Crystal record: V2SeTe3 (P3m1)

This crystal was derived from Mo2SeTe3 (P3m1) by replacing Mo by V.

How was it computed?
We optimised the atoms and lattice with plane-wave PBE+D3(BJ) in VASP, keeping the symmetry. We then ran LDA (Quantum ESPRESSO) on the result.

Computing times, on virtual CPUs of a shared server
Method | k-points | One run
PBE+D3(BJ) (VASP) | 12×12×3 | not given
LDA (Quantum ESPRESSO) | 12×12×3 | 6 min on 2 CPUs
One run is the wall time to compute the 6-atom cell from scratch, at fixed geometry with those k-points, plus any analysis of its bands, orbitals and charges, which differs between methods.

The density of states is a broadened average over interpolated bands, and can be 20% or more from the value at the Fermi level itself. Bulk V2SeTe3 was computed with parallel spins. At its relaxed geometry under PBE+D3(BJ), the lower of two antiparallel starts ends within 15 meV per magnetic atom, so the true order is left open.

Where are the atoms?
The crystal is trigonal (P3m1). Its primitive cell in extended XYZ format, in Å:
6
Lattice="-1.7386 3.0114 0 -1.7386 -3.0114 0 0 0 13.0255" pbc="T T T"
Se 0 0 1.607
V 0 0 9.832
V -1.739 1.004 3.077
Te -1.739 1.004 11.599
Te -1.739 1.004 8.07
Te 0 0 4.892

What does the calculation predict?
Method | Formation energy (eV/atom) | Spin moment per atom (μB) | Volume per atom (Å³) | Density of states at E_F (states/eV per atom)
PBE+D3(BJ) | −0.380 | 0.28 | 22.73 | 0.46
LDA | n/a | 0.16 | n/a | 0.91

It has no band gap in PBE+D3(BJ), and the states at the Fermi level are mainly V d.